Relaxed structures: Al2TiO5

The amount of Ru in Al2TiO5 was varied, by putting it in place of one Ti atom in cells of 48 and 32 atoms. In each cell the atoms and the lattice relaxed.

Al2TiO5 (Cmcm), relaxed in r2SCAN0:
{"group": "Cmcm", "cell": {"a": 3.571, "b": 9.281, "c": 9.609}, "sites": [["Al", "8f", 0, 0.1403, 0.5556], ["O", "4c", 0, 0.237, 0.75], ["O", "8f", 0, 0.0447, 0.117], ["O", "8f", 0, 0.3121, 0.0672], ["Ti", "4c", 0, 0.1841, 0.25]]}

Ru substituting for Ti in Al2TiO5 (Cmcm), 16.7% Ru, spin-polarized, relaxed in HSE06:
{"group": "Amm2", "cell": {"a": 9.635, "b": 10.81, "c": 9.352}, "sites": [["Al", "4c", 0.1945, 0, 0.4726], ["Al", "4c", 0.3071, 0, 0.1964], ["Al", "8f", 0.1934, 0.1693, 0.9742], ["Al", "8f", 0.306, 0.1671, 0.6926], ["O", "2a", 0, 0, 0.5706], ["O", "2b", 0.5, 0, 0.0967], ["O", "4c", 0.1375, 0, 0.288], ["O", "4c", 0.1737, 0, 0.0165], ["O", "4c", 0.32, 0, 0.6474], ["O", "4c", 0.3687, 0, 0.3802], ["O", "4d", 0, 0.1736, 0.0689], ["O", "4e", 0.5, 0.1685, 0.5969], ["O", "8f", 0.1334, 0.1679, 0.7892], ["O", "8f", 0.1853, 0.165, 0.5228], ["O", "8f", 0.3158, 0.165, 0.1435], ["O", "8f", 0.3669, 0.167, 0.8781], ["Ru", "2a", 0, 0, 0.1399], ["Ti", "2b", 0.5, 0, 0.5213], ["Ti", "4d", 0, 0.1647, 0.6516], ["Ti", "4e", 0.5, 0.1662, 0.0166]]}

Ru substituting for Ti in Al2TiO5 (Cmcm), 16.7% Ru, spin-polarized, relaxed in PBEsol:
{"group": "Amm2", "cell": {"a": 9.624, "b": 10.857, "c": 9.38}, "sites": [["Al", "4c", 0.1937, 0, 0.4729], ["Al", "4c", 0.3078, 0, 0.1959], ["Al", "8f", 0.1929, 0.1693, 0.9744], ["Al", "8f", 0.3065, 0.167, 0.6925], ["O", "2a", 0, 0, 0.5683], ["O", "2b", 0.5, 0, 0.0986], ["O", "4c", 0.1371, 0, 0.2877], ["O", "4c", 0.175, 0, 0.0158], ["O", "4c", 0.3191, 0, 0.6479], ["O", "4c", 0.3689, 0, 0.3803], ["O", "4d", 0, 0.1731, 0.0673], ["O", "4e", 0.5, 0.1684, 0.5988], ["O", "8f", 0.1329, 0.1679, 0.7891], ["O", "8f", 0.1856, 0.165, 0.5222], ["O", "8f", 0.3153, 0.1651, 0.1441], ["O", "8f", 0.3674, 0.1669, 0.8782], ["Ru", "2a", 0, 0, 0.1386], ["Ti", "2b", 0.5, 0, 0.5226], ["Ti", "4d", 0, 0.1648, 0.6501], ["Ti", "4e", 0.5, 0.1663, 0.0182]]}

Ru substituting for Ti in Al2TiO5 (Cmcm), 16.7% Ru, spin-polarized, relaxed in r2SCAN:
{"group": "Amm2", "cell": {"a": 9.652, "b": 10.824, "c": 9.367}, "sites": [["Al", "4c", 0.1942, 0, 0.4728], ["Al", "4c", 0.3074, 0, 0.1963], ["Al", "8f", 0.1933, 0.1693, 0.9741], ["Al", "8f", 0.3062, 0.1671, 0.6927], ["O", "2a", 0, 0, 0.5686], ["O", "2b", 0.5, 0, 0.0985], ["O", "4c", 0.1377, 0, 0.2882], ["O", "4c", 0.1753, 0, 0.0154], ["O", "4c", 0.3192, 0, 0.6483], ["O", "4c", 0.3685, 0, 0.3802], ["O", "4d", 0, 0.1737, 0.0668], ["O", "4e", 0.5, 0.1685, 0.5988], ["O", "8f", 0.1335, 0.1681, 0.7892], ["O", "8f", 0.1861, 0.165, 0.5221], ["O", "8f", 0.315, 0.165, 0.1443], ["O", "8f", 0.3669, 0.167, 0.8781], ["Ru", "2a", 0, 0, 0.1393], ["Ti", "2b", 0.5, 0, 0.522], ["Ti", "4d", 0, 0.1648, 0.6509], ["Ti", "4e", 0.5, 0.1662, 0.0174]]}

Ru substituting for Ti in Al2TiO5 (Cmcm), 16.7% Ru, spin-polarized, relaxed in r2SCAN0:
{"group": "Amm2", "cell": {"a": 9.591, "b": 10.762, "c": 9.299}, "sites": [["Al", "4c", 0.1944, 0, 0.4724], ["Al", "4c", 0.3073, 0, 0.1965], ["Al", "8f", 0.1934, 0.1692, 0.9739], ["Al", "8f", 0.306, 0.1671, 0.6929], ["O", "2a", 0, 0, 0.5697], ["O", "2b", 0.5, 0, 0.0974], ["O", "4c", 0.1375, 0, 0.2878], ["O", "4c", 0.1744, 0, 0.0158], ["O", "4c", 0.3197, 0, 0.6479], ["O", "4c", 0.3685, 0, 0.3804], ["O", "4d", 0, 0.1737, 0.0684], ["O", "4e", 0.5, 0.1684, 0.5976], ["O", "8f", 0.1334, 0.168, 0.7889], ["O", "8f", 0.1854, 0.165, 0.5224], ["O", "8f", 0.3156, 0.1651, 0.144], ["O", "8f", 0.3669, 0.167, 0.8783], ["Ru", "2a", 0, 0, 0.1396], ["Ti", "2b", 0.5, 0, 0.5219], ["Ti", "4d", 0, 0.1648, 0.6508], ["Ti", "4e", 0.5, 0.1663, 0.0173]]}

Ru substituting for Ti in Al2TiO5 (Cmcm), 25% Ru, spin-polarized, relaxed in HSE06:
32
Lattice="-1.8061 4.6797 0 5.416 4.6789 0 -3.611 0.0004 -9.6297" pbc="T T T"
Al -3.633 1.321 -9.097
Al -1.784 5.985 -9.076
O -0.001 6.457 -9.03
O -1.806 1.722 -8.9
O -1.782 4.254 -8.544
O -0.026 8.952 -8.514
Ru -1.801 2.868 -7.222
O -1.736 6.872 -7.222
O 1.735 6.897 -7.222
Ti -0.003 7.679 -7.222
O -1.782 4.254 -5.901
O 1.781 4.273 -5.931
O -1.806 1.722 -5.545
Al -1.784 5.985 -5.368
O -0.001 6.457 -5.415
Al 1.783 6 -5.348
Al -1.803 3.398 -4.271
Al 1.802 3.36 -4.27
O -0.024 2.916 -4.164
O 1.829 7.589 -4.175
O -1.831 5.117 -3.681
O 1.83 5.099 -3.682
Ti 0 1.735 -2.405
O -1.806 2.47 -2.381
O 1.805 2.47 -2.433
Ti 1.805 6.415 -2.41
O 0.025 0.42 -1.133
O 1.78 5.117 -1.134
O 1.781 7.595 -0.651
O 0.024 2.91 -0.64
Al 1.808 3.397 -0.544
Al 3.607 8.039 -0.545

Ru substituting for Ti in Al2TiO5 (Cmcm), 25% Ru, spin-polarized, relaxed in r2SCAN:
32
Lattice="-1.8089 4.6875 0 5.4244 4.6866 0 -3.6166 0.0004 -9.6468" pbc="T T T"
Al -3.639 1.323 -9.111
Al -1.787 5.997 -9.092
O -0.001 6.461 -9.055
O -1.809 1.715 -8.932
O -1.785 4.262 -8.562
O -0.026 8.968 -8.531
Ru -1.804 2.868 -7.235
O -1.737 6.863 -7.235
O 1.737 6.889 -7.235
Ti -0.003 7.685 -7.235
O -1.785 4.262 -5.909
O 1.783 4.28 -5.939
O -1.809 1.715 -5.538
Al -1.787 5.997 -5.379
Al 1.785 6.01 -5.359
O -0.001 6.461 -5.416
Al -1.806 3.401 -4.272
Al 1.805 3.366 -4.277
O -0.022 2.928 -4.178
O 1.83 7.609 -4.19
O -1.834 5.125 -3.689
O 1.832 5.108 -3.688
Ti 0 1.745 -2.409
O -1.809 2.492 -2.39
O 1.808 2.491 -2.434
Ti 1.808 6.432 -2.414
O 0.024 0.42 -1.135
O 1.783 5.125 -1.134
O 0.022 2.922 -0.634
Al 1.81 3.401 -0.551
O 1.785 7.615 -0.645
Al 3.613 8.053 -0.547

Ru substituting for Ti in Al2TiO5 (Cmcm), 25% Ru, spin-polarized, relaxed in r2SCAN0:
32
Lattice="-1.7984 4.6526 0 5.3931 4.6518 0 -3.5958 0.0004 -9.5854" pbc="T T T"
Al -3.617 1.311 -9.056
Al -1.777 5.949 -9.035
O -0.001 6.416 -8.991
O -1.798 1.706 -8.867
O -1.773 4.228 -8.504
O -0.026 8.899 -8.475
Ru -1.794 2.848 -7.189
O -1.728 6.826 -7.189
O 1.727 6.853 -7.189
Ti -0.004 7.628 -7.189
O -1.773 4.228 -5.874
O 1.772 4.247 -5.903
O -1.798 1.706 -5.512
O -0.001 6.416 -5.387
Al -1.777 5.949 -5.343
Al 1.776 5.963 -5.323
Al 1.794 3.343 -4.25
Al -1.796 3.378 -4.248
O 1.82 7.55 -4.158
O -0.023 2.903 -4.146
O -1.823 5.089 -3.665
O 1.821 5.071 -3.665
Ti 0 1.732 -2.394
O -1.798 2.463 -2.373
O 1.798 2.462 -2.419
Ti 1.797 6.384 -2.398
O 0.024 0.419 -1.127
O 1.773 5.088 -1.128
O 0.023 2.898 -0.635
O 1.775 7.556 -0.647
Al 1.8 3.377 -0.545
Al 3.592 7.995 -0.543
